Relaxed structures: Hf2TaNbC4

Films of Hf2TaNbC4 with (010) faces were cut to different thicknesses. Each has the bulk's composition, and bare surfaces. Indices refer to the conventional cell of the ordered crystal (C2/m). On the hexagonal axes of the simpler crystal in which Nb and Ta aren't told apart, (010) is of the type {11-20}. The in-plane lattice was held at the bulk's, and all atoms relaxed.

The (010) surface of Hf2TaNbC4 (C2/m), 4.8 Å film, relaxed in PBE (GPAW):
24
Lattice="5.5797 0 0 -1.8633 10.556 0 0 0 16.2202" pbc="T T F"
C 1.79 1.223 6.495
C 0.048 4.051 6.512
C 3.668 6.505 6.512
C 1.926 9.333 6.495
Hf 3.737 2.627 6.586
Hf -0.021 7.929 6.586
Ta 0 0 6.69
Nb 1.858 5.278 6.701
Nb 2.79 0 8.11
C 4.629 1.304 8.11
Hf 0.94 2.642 8.11
C 2.833 3.951 8.11
Ta -0.932 5.278 8.11
C 0.883 6.605 8.11
Hf 2.776 7.914 8.11
C -0.912 9.252 8.11
Ta 0 0 9.53
Nb 1.858 5.278 9.519
Hf 3.737 2.627 9.635
Hf -0.021 7.929 9.635
C 1.79 1.223 9.725
C 0.048 4.051 9.708
C 3.668 6.505 9.708
C 1.926 9.333 9.725

The (010) surface of Hf2TaNbC4 (C2/m), 6.4 Å film, relaxed in PBE (GPAW):
32
Lattice="5.5797 0 0 -1.8633 10.556 0 0 0 17.8303" pbc="T T F"
C 1.786 1.22 6.53
C 0.05 4.036 6.536
C 3.667 6.521 6.536
C 1.93 9.336 6.53
Hf 3.735 2.634 6.574
Hf -0.019 7.922 6.574
Ta 0 0 6.768
Nb 1.858 5.278 6.762
Nb 2.79 0 7.941
Ta -0.932 5.278 7.939
C 4.644 1.293 8.066
Hf 0.939 2.641 8.058
C 2.808 3.98 8.051
C 0.908 6.576 8.051
Hf 2.777 7.915 8.058
C -0.928 9.263 8.066
C 1.84 1.298 9.779
Hf 3.709 2.637 9.772
C 0.004 3.985 9.764
C 3.712 6.571 9.764
Hf 0.008 7.919 9.772
C 1.876 9.258 9.779
Ta 0 0 9.892
Nb 1.858 5.278 9.89
Nb 2.79 0 11.069
Ta -0.932 5.278 11.063
C 4.598 1.242 11.294
Hf 0.913 2.644 11.256
C 2.862 4.058 11.3
C 0.854 6.498 11.3
Hf 2.804 7.912 11.256
C -0.882 9.314 11.294

The (010) surface of Hf2TaNbC4 (C2/m), 8.1 Å film, relaxed in PBE (GPAW):
40
Lattice="5.5797 0 0 -1.8633 10.556 0 0 0 19.4404" pbc="T T F"
C 1.791 1.214 6.527
C 0.05 4.052 6.537
C 3.666 6.504 6.537
C 1.926 9.342 6.527
Hf 3.736 2.635 6.586
Hf -0.019 7.921 6.586
Ta 0 0 6.737
Nb 1.858 5.278 6.739
Nb 2.79 0 8.022
Ta -0.932 5.278 8.037
C 4.644 1.295 8.072
Hf 0.938 2.643 8.076
C 2.81 3.976 8.06
C 0.906 6.581 8.06
Hf 2.778 7.913 8.076
C -0.928 9.261 8.072
Ta 0 0 9.72
C 1.85 1.278 9.72
Hf 3.721 2.631 9.72
C -0.001 4.005 9.72
Nb 1.858 5.278 9.72
C 3.718 6.551 9.72
Hf -0.005 7.925 9.72
C 1.866 9.278 9.72
Nb 2.79 0 11.419
C 4.644 1.295 11.368
Hf 0.938 2.643 11.365
C 2.81 3.976 11.381
Ta -0.932 5.278 11.403
C 0.906 6.581 11.381
Hf 2.778 7.913 11.365
C -0.928 9.261 11.368
Ta 0 0 12.703
Nb 1.858 5.278 12.702
C 1.791 1.214 12.914
Hf 3.736 2.635 12.854
C 0.05 4.052 12.903
C 3.666 6.504 12.903
Hf -0.019 7.921 12.854
C 1.926 9.342 12.914
